Relaxed structures: CoAsS

The amount of P in CoAsS was varied, by putting it in place of one S atom in cells of 24 and 12 atoms. In each cell the atoms and the lattice relaxed.

P substituting for S in CoAsS (P213), 12.5% P, relaxed in r2SCAN (VASP):
{"group": "R3", "cell": {"a": 7.857, "c": 19.266}, "sites": [["As", "3a", 0, 0, 0.3087], ["As", "3a", 0, 0, 0.8098], ["As", "9b", 0.0042, 0.7508, 0.5634], ["As", "9b", 0.0064, 0.7544, 0.0637], ["Co", "3a", 0, 0, 0.4966], ["Co", "3a", 0, 0, 0.9963], ["Co", "9b", 0.1616, 0.3389, 0.8344], ["Co", "9b", 0.1623, 0.3392, 0.3351], ["P", "3a", 0, 0, 0.1902], ["S", "3a", 0, 0, 0.6913], ["S", "9b", 0.0879, 0.4117, 0.1031], ["S", "9b", 0.0881, 0.4112, 0.6027]]}

P substituting for S in CoAsS (P213), 12.5% P, relaxed in PBEsol (GPAW):
{"group": "R3", "cell": {"a": 7.789, "c": 19.091}, "sites": [["As", "3a", 0, 0, 0.3098], ["As", "3a", 0, 0, 0.8111], ["As", "9b", 0.0008, 0.749, 0.563], ["As", "9b", 0.003, 0.7526, 0.0634], ["Co", "3a", 0, 0, 0.4954], ["Co", "3a", 0, 0, 0.9952], ["Co", "9b", 0.1587, 0.3391, 0.8348], ["Co", "9b", 0.1604, 0.3408, 0.3355], ["P", "3a", 0, 0, 0.189], ["S", "3a", 0, 0, 0.6902], ["S", "9b", 0.0868, 0.4126, 0.603], ["S", "9b", 0.0869, 0.4134, 0.1034]]}

P substituting for S in CoAsS (P213), 25% P, relaxed in r2SCAN (VASP):
{"group": "R3", "cell": {"a": 7.846, "c": 9.66}, "sites": [["As", "3a", 0, 0, 0.1168], ["As", "9b", 0.0855, 0.4154, 0.2944], ["Co", "3a", 0, 0, 0.4927], ["Co", "9b", 0.007, 0.5122, 0.5034], ["P", "3a", 0, 0, 0.8802], ["S", "9b", 0.0096, 0.7547, 0.3723]]}

P substituting for S in CoAsS (P213), 25% P, relaxed in PBEsol (GPAW):
{"group": "R3", "cell": {"a": 7.779, "c": 9.579}, "sites": [["As", "3a", 0, 0, 0.1194], ["As", "9b", 0.0002, 0.25, 0.6272], ["Co", "3a", 0, 0, 0.4907], ["Co", "9b", 0.0069, 0.5151, 0.5042], ["P", "3a", 0, 0, 0.8774], ["S", "9b", 0.007, 0.7539, 0.3728]]}
